Relaxed structures: NaHS

Biaxial strain was applied to NaHS in the (001) plane. Positive strain is tensile. The atoms and the rest of the lattice relaxed, so that the only stress is the imposed one.

NaHS (I4/m), relaxed in PBEsol+D3 (GPAW):
{"group": "I4/m", "cell": {"a": 7.044, "c": 7.687}, "sites": [["H", "8h", 0.1125, 0.2343, 0.5], ["Na", "4d", 0, 0.5, 0.25], ["Na", "4e", 0, 0, 0.2085], ["S", "8h", 0.1928, 0.293, 0]]}

NaHS (I4/m), relaxed in LDA (CP2K):
{"group": "I4/m", "cell": {"a": 6.978, "c": 7.701}, "sites": [["H", "8h", 0.1107, 0.2343, 0.5], ["Na", "4d", 0, 0.5, 0.25], ["Na", "4e", 0, 0, 0.2018], ["S", "8h", 0.1932, 0.2972, 0]]}

NaHS (I4/m), -2.4% biaxial strain in the (001) plane, relaxed in r2SCAN (our DFT code):
{"group": "I4/m", "cell": {"a": 7.131, "c": 7.844}, "sites": [["H", "8h", 0.1259, 0.2317, 0.5], ["Na", "4d", 0, 0.5, 0.25], ["Na", "4e", 0, 0, 0.2033], ["S", "8h", 0.1856, 0.2943, 0]]}

NaHS (I4/m), -2.4% biaxial strain in the (001) plane, relaxed in PBEsol (our DFT code):
{"group": "I4/m", "cell": {"a": 6.963, "c": 7.836}, "sites": [["H", "8h", 0.1093, 0.2343, 0.5], ["Na", "4d", 0, 0.5, 0.25], ["Na", "4e", 0, 0, 0.2072], ["S", "8h", 0.1934, 0.2924, 0]]}

NaHS (I4/m), -2.4% biaxial strain in the (001) plane, relaxed in PBEsol+D3 (GPAW):
{"group": "I4/m", "cell": {"a": 6.875, "c": 7.74}, "sites": [["H", "8h", 0.1051, 0.2354, 0.5], ["Na", "4d", 0, 0.5, 0.25], ["Na", "4e", 0, 0, 0.2102], ["S", "8h", 0.1944, 0.2914, 0]]}

NaHS (I4/m), -2.4% biaxial strain in the (001) plane, relaxed in LDA (CP2K):
{"group": "I4/m", "cell": {"a": 6.809, "c": 7.734}, "sites": [["H", "8h", 0.102, 0.2357, 0.5], ["Na", "4d", 0, 0.5, 0.25], ["Na", "4e", 0, 0, 0.2063], ["S", "8h", 0.1957, 0.2951, 0]]}

NaHS (I4/m), -1.2% biaxial strain in the (001) plane, relaxed in r2SCAN (our DFT code):
{"group": "I4/m", "cell": {"a": 7.219, "c": 7.832}, "sites": [["H", "8h", 0.1309, 0.2314, 0.5], ["Na", "4d", 0, 0.5, 0.25], ["Na", "4e", 0, 0, 0.2018], ["S", "8h", 0.1833, 0.2949, 0]]}

NaHS (I4/m), -1.2% biaxial strain in the (001) plane, relaxed in PBEsol (our DFT code):
{"group": "I4/m", "cell": {"a": 7.049, "c": 7.818}, "sites": [["H", "8h", 0.1138, 0.2338, 0.5], ["Na", "4d", 0, 0.5, 0.25], ["Na", "4e", 0, 0, 0.2058], ["S", "8h", 0.1919, 0.2934, 0]]}

NaHS (I4/m), -1.2% biaxial strain in the (001) plane, relaxed in PBEsol+D3 (GPAW):
{"group": "I4/m", "cell": {"a": 6.959, "c": 7.713}, "sites": [["H", "8h", 0.1088, 0.2347, 0.5], ["Na", "4d", 0, 0.5, 0.25], ["Na", "4e", 0, 0, 0.2092], ["S", "8h", 0.1937, 0.2923, 0]]}

NaHS (I4/m), -1.2% biaxial strain in the (001) plane, relaxed in LDA (CP2K):
{"group": "I4/m", "cell": {"a": 6.893, "c": 7.725}, "sites": [["H", "8h", 0.1061, 0.2348, 0.5], ["Na", "4d", 0, 0.5, 0.25], ["Na", "4e", 0, 0, 0.2019], ["S", "8h", 0.1947, 0.2966, 0]]}

NaHS (I4/m), +1.2% biaxial strain in the (001) plane, relaxed in r2SCAN (our DFT code):
{"group": "I4/m", "cell": {"a": 7.394, "c": 7.813}, "sites": [["H", "8h", 0.1418, 0.2312, 0.5], ["Na", "4d", 0, 0.5, 0.25], ["Na", "4e", 0, 0, 0.1985], ["S", "8h", 0.1773, 0.2955, 0]]}

NaHS (I4/m), +1.2% biaxial strain in the (001) plane, relaxed in PBEsol (our DFT code):
{"group": "I4/m", "cell": {"a": 7.22, "c": 7.791}, "sites": [["H", "8h", 0.1235, 0.2329, 0.5], ["Na", "4d", 0, 0.5, 0.25], ["Na", "4e", 0, 0, 0.2031], ["S", "8h", 0.1878, 0.2952, 0]]}

NaHS (I4/m), +1.2% biaxial strain in the (001) plane, relaxed in PBEsol+D3 (GPAW):
{"group": "I4/m", "cell": {"a": 7.128, "c": 7.66}, "sites": [["H", "8h", 0.1165, 0.2339, 0.5], ["Na", "4d", 0, 0.5, 0.25], ["Na", "4e", 0, 0, 0.208], ["S", "8h", 0.1916, 0.2937, 0]]}

NaHS (I4/m), +1.2% biaxial strain in the (001) plane, relaxed in LDA (CP2K):
{"group": "I4/m", "cell": {"a": 7.06, "c": 7.682}, "sites": [["H", "8h", 0.1152, 0.2338, 0.5], ["Na", "4d", 0, 0.5, 0.25], ["Na", "4e", 0, 0, 0.2007], ["S", "8h", 0.1916, 0.2979, 0]]}

NaHS (I4/m), +2.4% biaxial strain in the (001) plane, relaxed in r2SCAN (our DFT code):
{"group": "I4/m", "cell": {"a": 7.482, "c": 7.804}, "sites": [["H", "8h", 0.1478, 0.2312, 0.5], ["Na", "4d", 0, 0.5, 0.25], ["Na", "4e", 0, 0, 0.1969], ["S", "8h", 0.1736, 0.2953, 0]]}

NaHS (I4/m), +2.4% biaxial strain in the (001) plane, relaxed in PBEsol (our DFT code):
{"group": "I4/m", "cell": {"a": 7.306, "c": 7.778}, "sites": [["H", "8h", 0.1288, 0.2326, 0.5], ["Na", "4d", 0, 0.5, 0.25], ["Na", "4e", 0, 0, 0.2018], ["S", "8h", 0.185, 0.2956, 0]]}

NaHS (I4/m), +2.4% biaxial strain in the (001) plane, relaxed in PBEsol+D3 (GPAW):
{"group": "I4/m", "cell": {"a": 7.213, "c": 7.633}, "sites": [["H", "8h", 0.1207, 0.2336, 0.5], ["Na", "4d", 0, 0.5, 0.25], ["Na", "4e", 0, 0, 0.2078], ["S", "8h", 0.1901, 0.2941, 0]]}

NaHS (I4/m), +2.4% biaxial strain in the (001) plane, relaxed in LDA (CP2K):
{"group": "I4/m", "cell": {"a": 7.144, "c": 7.656}, "sites": [["H", "8h", 0.1202, 0.2338, 0.5], ["Na", "4d", 0, 0.5, 0.25], ["Na", "4e", 0, 0, 0.2008], ["S", "8h", 0.1894, 0.2982, 0]]}

NaHS (I4/m), +2.4% biaxial strain in the (001) plane, other dimensions held, relaxed in r2SCAN (our DFT code):
{"group": "I4/m", "cell": {"a": 7.482, "c": 7.822}, "sites": [["H", "8h", 0.148, 0.2312, 0.5], ["Na", "4d", 0, 0.5, 0.25], ["Na", "4e", 0, 0, 0.1963], ["S", "8h", 0.1734, 0.2954, 0]]}

NaHS (I4/m), +2.4% biaxial strain in the (001) plane, other dimensions held, relaxed in PBEsol (our DFT code):
{"group": "I4/m", "cell": {"a": 7.306, "c": 7.804}, "sites": [["H", "8h", 0.1292, 0.2326, 0.5], ["Na", "4d", 0, 0.5, 0.25], ["Na", "4e", 0, 0, 0.2011], ["S", "8h", 0.1847, 0.2959, 0]]}

NaHS (I4/m), +2.4% biaxial strain in the (001) plane, other dimensions held, relaxed in PBEsol+D3 (GPAW):
{"group": "I4/m", "cell": {"a": 7.213, "c": 7.687}, "sites": [["H", "8h", 0.1211, 0.2335, 0.5], ["Na", "4d", 0, 0.5, 0.25], ["Na", "4e", 0, 0, 0.2065], ["S", "8h", 0.1897, 0.2947, 0]]}

NaHS (I4/m), +2.4% biaxial strain in the (001) plane, other dimensions held, relaxed in LDA (CP2K):
{"group": "I4/m", "cell": {"a": 7.144, "c": 7.701}, "sites": [["H", "8h", 0.1207, 0.2335, 0.5], ["Na", "4d", 0, 0.5, 0.25], ["Na", "4e", 0, 0, 0.1993], ["S", "8h", 0.1889, 0.2987, 0]]}
